Relaxed structures: InGaAl2P4

A uniaxial stress strained InGaAl2P4 along [001]. Positive strain is tensile. The atoms and the rest of the lattice relaxed, so that the only stress is the imposed one.

InGaAl2P4 (P-42m), relaxed in r2SCAN (VASP):
{"group": "P-42m", "cell": {"a": 5.579, "c": 5.555}, "sites": [["Al", "2f", 0, 0.5, 0.5], ["Ga", "1a", 0, 0, 0], ["In", "1d", 0.5, 0.5, 0], ["P", "4n", 0.2395, 0.2395, 0.2612]]}

InGaAl2P4 (P-42m), relaxed in TM (VASP):
{"group": "P-42m", "cell": {"a": 5.559, "c": 5.525}, "sites": [["Al", "2f", 0, 0.5, 0.5], ["Ga", "1a", 0, 0, 0], ["In", "1d", 0.5, 0.5, 0], ["P", "4n", 0.2391, 0.2391, 0.2618]]}

InGaAl2P4 (P-42m), relaxed in HSE06 (VASP):
{"group": "P-42m", "cell": {"a": 5.579, "c": 5.557}, "sites": [["Al", "2f", 0, 0.5, 0.5], ["Ga", "1a", 0, 0, 0], ["In", "1d", 0.5, 0.5, 0], ["P", "4n", 0.2398, 0.2398, 0.2611]]}

InGaAl2P4 (P-42m), +0.8% uniaxial strain along [001], relaxed in r2SCAN (VASP):
{"group": "P-42m", "cell": {"a": 5.565, "c": 5.599}, "sites": [["Al", "2f", 0, 0.5, 0.5], ["Ga", "1a", 0, 0, 0], ["In", "1d", 0.5, 0.5, 0], ["P", "4n", 0.2395, 0.2395, 0.2611]]}

InGaAl2P4 (P-42m), +0.8% uniaxial strain along [001], relaxed in PBEsol (Quantum ESPRESSO):
{"group": "P-42m", "cell": {"a": 5.556, "c": 5.587}, "sites": [["Al", "2f", 0, 0.5, 0.5], ["Ga", "1a", 0, 0, 0], ["In", "1d", 0.5, 0.5, 0], ["P", "4n", 0.2394, 0.2394, 0.2605]]}

InGaAl2P4 (P-42m), +0.8% uniaxial strain along [001], relaxed in TM (VASP):
{"group": "P-42m", "cell": {"a": 5.545, "c": 5.569}, "sites": [["Al", "2f", 0, 0.5, 0.5], ["Ga", "1a", 0, 0, 0], ["In", "1d", 0.5, 0.5, 0], ["P", "4n", 0.2391, 0.2391, 0.2616]]}

InGaAl2P4 (P-42m), +0.8% uniaxial strain along [001], relaxed in HSE06 (VASP):
{"group": "P-42m", "cell": {"a": 5.564, "c": 5.602}, "sites": [["Al", "2f", 0, 0.5, 0.5], ["Ga", "1a", 0, 0, 0], ["In", "1d", 0.5, 0.5, 0], ["P", "4n", 0.2398, 0.2398, 0.2609]]}

InGaAl2P4 (P-42m), +1.6% uniaxial strain along [001], relaxed in r2SCAN (VASP):
{"group": "P-42m", "cell": {"a": 5.551, "c": 5.643}, "sites": [["Al", "2f", 0, 0.5, 0.5], ["Ga", "1a", 0, 0, 0], ["In", "1d", 0.5, 0.5, 0], ["P", "4n", 0.2395, 0.2395, 0.2609]]}

InGaAl2P4 (P-42m), +1.6% uniaxial strain along [001], relaxed in PBEsol (Quantum ESPRESSO):
{"group": "P-42m", "cell": {"a": 5.541, "c": 5.631}, "sites": [["Al", "2f", 0, 0.5, 0.5], ["Ga", "1a", 0, 0, 0], ["In", "1d", 0.5, 0.5, 0], ["P", "4n", 0.2394, 0.2394, 0.2603]]}

InGaAl2P4 (P-42m), +1.6% uniaxial strain along [001], relaxed in TM (VASP):
{"group": "P-42m", "cell": {"a": 5.529, "c": 5.613}, "sites": [["Al", "2f", 0, 0.5, 0.5], ["Ga", "1a", 0, 0, 0], ["In", "1d", 0.5, 0.5, 0], ["P", "4n", 0.2391, 0.2391, 0.2615]]}

InGaAl2P4 (P-42m), +1.6% uniaxial strain along [001], relaxed in HSE06 (VASP):
{"group": "P-42m", "cell": {"a": 5.55, "c": 5.646}, "sites": [["Al", "2f", 0, 0.5, 0.5], ["Ga", "1a", 0, 0, 0], ["In", "1d", 0.5, 0.5, 0], ["P", "4n", 0.2398, 0.2398, 0.2608]]}

InGaAl2P4 (P-42m), +2.4% uniaxial strain along [001], relaxed in r2SCAN (VASP):
{"group": "P-42m", "cell": {"a": 5.538, "c": 5.688}, "sites": [["Al", "2f", 0, 0.5, 0.5], ["Ga", "1a", 0, 0, 0], ["In", "1d", 0.5, 0.5, 0], ["P", "4n", 0.2395, 0.2395, 0.2608]]}

InGaAl2P4 (P-42m), +2.4% uniaxial strain along [001], relaxed in PBEsol (Quantum ESPRESSO):
{"group": "P-42m", "cell": {"a": 5.527, "c": 5.675}, "sites": [["Al", "2f", 0, 0.5, 0.5], ["Ga", "1a", 0, 0, 0], ["In", "1d", 0.5, 0.5, 0], ["P", "4n", 0.2394, 0.2394, 0.2602]]}

InGaAl2P4 (P-42m), +2.4% uniaxial strain along [001], relaxed in TM (VASP):
{"group": "P-42m", "cell": {"a": 5.514, "c": 5.657}, "sites": [["Al", "2f", 0, 0.5, 0.5], ["Ga", "1a", 0, 0, 0], ["In", "1d", 0.5, 0.5, 0], ["P", "4n", 0.2391, 0.2391, 0.2613]]}

InGaAl2P4 (P-42m), +2.4% uniaxial strain along [001], relaxed in HSE06 (VASP):
{"group": "P-42m", "cell": {"a": 5.536, "c": 5.691}, "sites": [["Al", "2f", 0, 0.5, 0.5], ["Ga", "1a", 0, 0, 0], ["In", "1d", 0.5, 0.5, 0], ["P", "4n", 0.2399, 0.2399, 0.2607]]}

InGaAl2P4 (P-42m), +2.4% uniaxial strain along [001], other dimensions held, relaxed in r2SCAN (VASP):
{"group": "P-42m", "cell": {"a": 5.579, "c": 5.688}, "sites": [["Al", "2f", 0, 0.5, 0.5], ["Ga", "1a", 0, 0, 0], ["In", "1d", 0.5, 0.5, 0], ["P", "4n", 0.2397, 0.2397, 0.2609]]}

InGaAl2P4 (P-42m), +2.4% uniaxial strain along [001], other dimensions held, relaxed in PBEsol (Quantum ESPRESSO):
{"group": "P-42m", "cell": {"a": 5.57, "c": 5.675}, "sites": [["Al", "2f", 0, 0.5, 0.5], ["Ga", "1a", 0, 0, 0], ["In", "1d", 0.5, 0.5, 0], ["P", "4n", 0.2395, 0.2395, 0.2602]]}

InGaAl2P4 (P-42m), +2.4% uniaxial strain along [001], other dimensions held, relaxed in TM (VASP):
{"group": "P-42m", "cell": {"a": 5.56, "c": 5.657}, "sites": [["Al", "2f", 0, 0.5, 0.5], ["Ga", "1a", 0, 0, 0], ["In", "1d", 0.5, 0.5, 0], ["P", "4n", 0.2393, 0.2393, 0.2614]]}

InGaAl2P4 (P-42m), +2.4% uniaxial strain along [001], other dimensions held, relaxed in HSE06 (VASP):
{"group": "P-42m", "cell": {"a": 5.579, "c": 5.691}, "sites": [["Al", "2f", 0, 0.5, 0.5], ["Ga", "1a", 0, 0, 0], ["In", "1d", 0.5, 0.5, 0], ["P", "4n", 0.24, 0.24, 0.2607]]}
